Relaxed structures: Ba5Ga

In Ba5Ga, every Ga atom was replaced by Si, In or Sn. Each began in the structure of Ba5Ga, and the atoms and the lattice relaxed within its symmetry.

Ba5Ga (P4/mmm), relaxed in optPBE-vdW (VASP):
{"group": "P4/mmm", "cell": {"a": 4.216, "c": 17.543}, "sites": [["Ba", "1a", 0, 0, 0], ["Ba", "2g", 0, 0, 0.392], ["Ba", "2h", 0.5, 0.5, 0.1911], ["Ga", "1d", 0.5, 0.5, 0.5]]}

Ba5Si (P4/mmm), relaxed in PBEsol (VASP):
{"group": "P4/mmm", "cell": {"a": 4.097, "c": 17.075}, "sites": [["Ba", "1a", 0, 0, 0], ["Ba", "2g", 0, 0, 0.3993], ["Ba", "2h", 0.5, 0.5, 0.1915], ["Si", "1d", 0.5, 0.5, 0.5]]}

Ba5Si (P4/mmm), relaxed in optPBE-vdW (VASP):
{"group": "P4/mmm", "cell": {"a": 4.178, "c": 17.519}, "sites": [["Ba", "1a", 0, 0, 0], ["Ba", "2g", 0, 0, 0.399], ["Ba", "2h", 0.5, 0.5, 0.1921], ["Si", "1d", 0.5, 0.5, 0.5]]}

Ba5In (P4/mmm), relaxed in PBEsol (VASP):
{"group": "P4/mmm", "cell": {"a": 4.243, "c": 16.948}, "sites": [["Ba", "1a", 0, 0, 0], ["Ba", "2g", 0, 0, 0.3854], ["Ba", "2h", 0.5, 0.5, 0.1869], ["In", "1d", 0.5, 0.5, 0.5]]}

Ba5In (P4/mmm), relaxed in optPBE-vdW (VASP):
{"group": "P4/mmm", "cell": {"a": 4.326, "c": 17.39}, "sites": [["Ba", "1a", 0, 0, 0], ["Ba", "2g", 0, 0, 0.3851], ["Ba", "2h", 0.5, 0.5, 0.1876], ["In", "1d", 0.5, 0.5, 0.5]]}

Ba5Sn (P4/mmm), relaxed in PBEsol (VASP) (doubtful: two programs disagree under PBEsol):
{"group": "P4/mmm", "cell": {"a": 4.266, "c": 16.83}, "sites": [["Ba", "1a", 0, 0, 0], ["Ba", "2g", 0, 0, 0.3902], ["Ba", "2h", 0.5, 0.5, 0.1869], ["Sn", "1d", 0.5, 0.5, 0.5]]}

Ba5Sn (P4/mmm), relaxed in optPBE-vdW (VASP):
{"group": "P4/mmm", "cell": {"a": 4.338, "c": 17.324}, "sites": [["Ba", "1a", 0, 0, 0], ["Ba", "2g", 0, 0, 0.3895], ["Ba", "2h", 0.5, 0.5, 0.1875], ["Sn", "1d", 0.5, 0.5, 0.5]]}

Ba5Sn (P4/mmm), held on the lattice of Ba5Ga, relaxed in r2SCAN (VASP):
{"group": "P4/mmm", "cell": {"a": 4.222, "c": 18.331}, "sites": [["Ba", "1a", 0, 0, 0], ["Ba", "2g", 0, 0, 0.3928], ["Ba", "2h", 0.5, 0.5, 0.1895], ["Sn", "1d", 0.5, 0.5, 0.5]]}

Ba5Sn (P4/mmm), held on the lattice of Ba5Ga, relaxed in PBEsol (VASP):
{"group": "P4/mmm", "cell": {"a": 4.13, "c": 17.085}, "sites": [["Ba", "1a", 0, 0, 0], ["Ba", "2g", 0, 0, 0.3858], ["Ba", "2h", 0.5, 0.5, 0.1843], ["Sn", "1d", 0.5, 0.5, 0.5]]}

Ba5Sn (P4/mmm), held on the lattice of Ba5Ga, relaxed in optPBE-vdW (VASP):
{"group": "P4/mmm", "cell": {"a": 4.216, "c": 17.543}, "sites": [["Ba", "1a", 0, 0, 0], ["Ba", "2g", 0, 0, 0.386], ["Ba", "2h", 0.5, 0.5, 0.1856], ["Sn", "1d", 0.5, 0.5, 0.5]]}
